Relaxed structures: MnPd2Al4

In MnPd2Al4, a fraction x of the Mn atoms was replaced by Fe. Every composition used one cell of 14 atoms with 2 of these sites, and the atoms and the lattice relaxed.

MnPd2Al4 (C2/m), spin-polarized, relaxed in r2SCAN (VASP):
{"group": "C2/m", "cell": {"a": 7.392, "b": 4.265, "c": 7.255, "beta": 109.95}, "sites": [["Al", "4i", 0.1149, 0.5, 0.8445], ["Al", "4i", 0.1297, 0, 0.3896], ["Mn", "2a", 0, 0, 0], ["Pd", "4i", 0.2461, 0.5, 0.2391]]}

MnPd2Al4 (C2/m), spin-polarized, relaxed in PBEsol (VASP):
{"group": "C2/m", "cell": {"a": 7.283, "b": 4.2, "c": 7.19, "beta": 109.7}, "sites": [["Al", "4i", 0.1198, 0.5, 0.8601], ["Al", "4i", 0.1275, 0, 0.3823], ["Mn", "2a", 0, 0, 0], ["Pd", "4i", 0.2479, 0.5, 0.2429]]}

MnFePd4Al8 (P2/m), spin-polarized, relaxed in PBEsol (VASP):
{"group": "P2/m", "cell": {"a": 7.201, "b": 4.174, "c": 7.26, "beta": 110.01}, "sites": [["Al", "2m", 0.1379, 0, 0.3723], ["Al", "2m", 0.3805, 0, 0.1238], ["Al", "2n", 0.1284, 0.5, 0.8807], ["Al", "2n", 0.3809, 0.5, 0.6282], ["Fe", "1a", 0, 0, 0], ["Mn", "1f", 0, 0.5, 0.5], ["Pd", "2m", 0.2394, 0, 0.7452], ["Pd", "2n", 0.2478, 0.5, 0.2479]]}

FePd2Al4 (R-3m), relaxed in r2SCAN (VASP):
{"group": "R-3m", "cell": {"a": 4.167, "c": 20.334}, "sites": [["Al", "6c", 0, 0, 0.1261], ["Al", "6c", 0, 0, 0.3756], ["Fe", "3a", 0, 0, 0], ["Pd", "6c", 0, 0, 0.2514]]}

FePd2Al4 (started in R-3m), relaxed in PBEsol (VASP):
{"group": "C2/m", "cell": {"a": 7.201, "b": 4.156, "c": 7.184, "beta": 109.5}, "sites": [["Al", "4i", 0.1243, 0.5, 0.8727], ["Al", "4i", 0.1262, 0, 0.3791], ["Fe", "2a", 0, 0, 0], ["Pd", "4i", 0.2484, 0.5, 0.2454]]}
